Relaxed structures: Sr2ZrTaO6

In Sr2ZrTaO6, one Ta atom in 4 was replaced by V or In. All runs used one cell of 40 atoms, in which the atoms and the lattice relaxed.

V substituting for Ta in Sr2ZrTaO6 (P-1), 1 in 4, spin-polarized, relaxed in r2SCAN:
{"group": "P-1", "cell": {"a": 8.145, "b": 8.148, "c": 9.913, "alpha": 114.04, "beta": 114.24, "gamma": 90.27}, "sites": [["O", "2i", 0.0134, 0.2724, 0.0405], ["O", "2i", 0.0142, 0.7619, 0.5271], ["O", "2i", 0.1018, 0.1539, 0.756], ["O", "2i", 0.1635, 0.5972, 0.7578], ["O", "2i", 0.2331, 0.9766, 0.9675], ["O", "2i", 0.2377, 0.4788, 0.4599], ["O", "2i", 0.2654, 0.0115, 0.5275], ["O", "2i", 0.2698, 0.5268, 0.04], ["O", "2i", 0.3385, 0.9047, 0.2421], ["O", "2i", 0.4201, 0.3409, 0.2611], ["O", "2i", 0.483, 0.7224, 0.4603], ["O", "2i", 0.4907, 0.2323, 0.9671], ["Sr", "2i", 0.1145, 0.1206, 0.259], ["Sr", "2i", 0.123, 0.6375, 0.2597], ["Sr", "2i", 0.3586, 0.8851, 0.7446], ["Sr", "2i", 0.3609, 0.3547, 0.741], ["Ta", "1h", 0.5, 0.5, 0.5], ["Ta", "2i", 0.2497, 0.7497, 0], ["V", "1b", 0, 0, 0.5], ["Zr", "1f", 0.5, 0, 0.5], ["Zr", "1g", 0, 0.5, 0.5], ["Zr", "2i", 0.2516, 0.2526, 0.0043]]}

V substituting for Ta in Sr2ZrTaO6 (P-1), 1 in 4, spin-polarized, relaxed in PBEsol:
{"group": "P-1", "cell": {"a": 8.101, "b": 8.101, "c": 9.851, "alpha": 65.73, "beta": 65.73, "gamma": 89.73}, "sites": [["O", "2i", 0.0119, 0.7646, 0.4743], ["O", "2i", 0.0239, 0.768, 0.9648], ["O", "2i", 0.0918, 0.597, 0.2431], ["O", "2i", 0.1511, 0.1511, 0.2488], ["O", "2i", 0.2323, 0.9761, 0.0351], ["O", "2i", 0.2354, 0.9883, 0.5258], ["O", "2i", 0.2712, 0.5263, 0.9599], ["O", "2i", 0.278, 0.523, 0.4577], ["O", "2i", 0.3391, 0.339, 0.74], ["O", "2i", 0.4031, 0.908, 0.7569], ["O", "2i", 0.4736, 0.7285, 0.0402], ["O", "2i", 0.4768, 0.7221, 0.5422], ["Sr", "2i", 0.1143, 0.1144, 0.7443], ["Sr", "2i", 0.1209, 0.6447, 0.7409], ["Sr", "2i", 0.3554, 0.879, 0.2591], ["Sr", "2i", 0.3635, 0.3634, 0.2595], ["Ta", "1h", 0.5, 0.5, 0.5], ["Ta", "2i", 0.2501, 0.7499, 0], ["V", "1b", 0, 0, 0.5], ["Zr", "1f", 0.5, 0, 0.5], ["Zr", "1g", 0, 0.5, 0.5], ["Zr", "2i", 0.2519, 0.2519, 0.9967]]}

In substituting for Ta in Sr2ZrTaO6 (P-1), 1 in 4, relaxed in r2SCAN:
{"group": "P-1", "cell": {"a": 8.154, "b": 8.156, "c": 9.989, "alpha": 113.96, "beta": 114.01, "gamma": 90.19}, "sites": [["In", "1h", 0.5, 0.5, 0.5], ["O", "2i", 0.0248, 0.7415, 0.0368], ["O", "2i", 0.0269, 0.2304, 0.476], ["O", "2i", 0.1003, 0.5973, 0.7582], ["O", "2i", 0.1569, 0.142, 0.7431], ["O", "2i", 0.2068, 0.9759, 0.9656], ["O", "2i", 0.2276, 0.9472, 0.4713], ["O", "2i", 0.2622, 0.5596, 0.5365], ["O", "2i", 0.2913, 0.5216, 0.0296], ["O", "2i", 0.3289, 0.3426, 0.2421], ["O", "2i", 0.3927, 0.9109, 0.2425], ["O", "2i", 0.4788, 0.7606, 0.9715], ["O", "2i", 0.4796, 0.263, 0.5389], ["Sr", "2i", 0.1361, 0.114, 0.252], ["Sr", "2i", 0.1471, 0.6125, 0.2542], ["Sr", "2i", 0.3645, 0.3913, 0.7496], ["Sr", "2i", 0.3649, 0.8837, 0.7511], ["Ta", "1b", 0, 0, 0.5], ["Ta", "2i", 0.2487, 0.7507, 0.0006], ["Zr", "1f", 0.5, 0, 0.5], ["Zr", "1g", 0, 0.5, 0.5], ["Zr", "2i", 0.2485, 0.2489, 0.9979]]}
